Relaxed structures: HfZrAg

Films of HfZrAg with (100) faces were cut to different thicknesses. Each has the bulk's composition, and bare surfaces. Indices refer to the conventional cell of the ordered crystal (P4/nmm). The in-plane lattice was held at the bulk's, and all atoms relaxed.

HfZrAg (P4/nmm), relaxed in r2SCAN:
{"group": "P4/nmm", "origin": 2, "cell": {"a": 3.139, "c": 12.715}, "sites": [["Ag", "2c", 0.25, 0.25, 0.5714], ["Hf", "2c", 0.25, 0.25, 0.9123], ["Zr", "2c", 0.25, 0.25, 0.263]]}

HfZrAg (P4/nmm), relaxed in PBEsol:
{"group": "P4/nmm", "origin": 2, "cell": {"a": 3.1, "c": 12.539}, "sites": [["Ag", "2c", 0.25, 0.25, 0.5716], ["Hf", "2c", 0.25, 0.25, 0.9128], ["Zr", "2c", 0.25, 0.25, 0.2634]]}

The (100) surface of HfZrAg (P4/nmm), 4.6 Å film, relaxed in r2SCAN:
9
Lattice="3.1385 0 0 0 12.7158 0 0 0 16.0999" pbc="T T F"
Zr 0 3.18 6.615
Ag 0 7.402 6.623
Hf 0 11.621 6.551
Hf 1.569 1.019 8.05
Ag 1.569 5.394 8.05
Zr 1.569 9.554 8.05
Zr 0 3.18 9.484
Ag 0 7.402 9.476
Hf 0 11.621 9.549

The (100) surface of HfZrAg (P4/nmm), 4.6 Å film, relaxed in PBEsol:
9
Lattice="3.1 0 0 0 12.5381 0 0 0 16.0999" pbc="T T F"
Zr 0 3.158 6.646
Ag 0 7.306 6.625
Hf 0 11.439 6.557
Hf 1.55 0.976 8.05
Ag 1.55 5.347 8.05
Zr 1.55 9.402 8.05
Zr 0 3.158 9.454
Ag 0 7.306 9.475
Hf 0 11.439 9.543

The (100) surface of HfZrAg (P4/nmm), 6.2 Å film, relaxed in r2SCAN:
12
Lattice="3.1385 0 0 0 12.7158 0 0 0 17.6498" pbc="T T F"
Ag 0 7.329 6.604
Hf 0 11.636 6.553
Zr 0 3.19 6.653
Ag 1.569 5.387 7.999
Zr 1.569 9.451 7.96
Hf 1.569 1.075 8.072
Hf 0 11.64 9.578
Zr 0 3.265 9.69
Ag 0 7.329 9.65
Ag 1.569 5.387 11.046
Zr 1.569 9.526 10.997
Hf 1.569 1.08 11.097

The (100) surface of HfZrAg (P4/nmm), 6.2 Å film, relaxed in PBEsol:
12
Lattice="3.1 0 0 0 12.5381 0 0 0 17.6498" pbc="T T F"
Ag 0 7.459 6.5
Zr 0 3.232 6.584
Hf 0 11.249 6.685
Ag 1.55 5.485 7.846
Hf 1.55 1.033 7.964
Zr 1.55 9.195 8.186
Zr 0 3.343 9.464
Hf 0 11.505 9.685
Ag 0 7.053 9.804
Hf 1.55 1.289 10.965
Zr 1.55 9.306 11.066
Ag 1.55 5.08 11.15

The (100) surface of HfZrAg (P4/nmm), 7.7 Å film, relaxed in r2SCAN:
15
Lattice="3.1385 0 0 0 12.7158 0 0 0 19.1997" pbc="T T F"
Hf 0 11.593 6.548
Zr 0 3.233 6.605
Ag 0 7.379 6.602
Hf 1.569 1.082 8
Ag 1.569 5.414 7.963
Zr 1.569 9.464 8.026
Zr 0 3.305 9.6
Ag 0 7.272 9.6
Hf 0 11.614 9.6
Hf 1.569 1.082 11.2
Ag 1.569 5.414 11.237
Zr 1.569 9.464 11.173
Zr 0 3.233 12.595
Ag 0 7.379 12.598
Hf 0 11.593 12.652

The (100) surface of HfZrAg (P4/nmm), 7.7 Å film, relaxed in PBEsol:
15
Lattice="3.1 0 0 0 12.5381 0 0 0 19.1997" pbc="T T F"
Ag 0 7.275 6.613
Hf 0 11.419 6.581
Zr 0 3.208 6.652
Hf 1.55 1.061 8.013
Ag 1.55 5.357 7.994
Zr 1.55 9.304 8.051
Zr 0 3.28 9.6
Ag 0 7.169 9.6
Hf 0 11.446 9.6
Zr 1.55 9.304 11.149
Hf 1.55 1.061 11.186
Ag 1.55 5.357 11.206
Zr 0 3.208 12.548
Ag 0 7.275 12.587
Hf 0 11.419 12.619
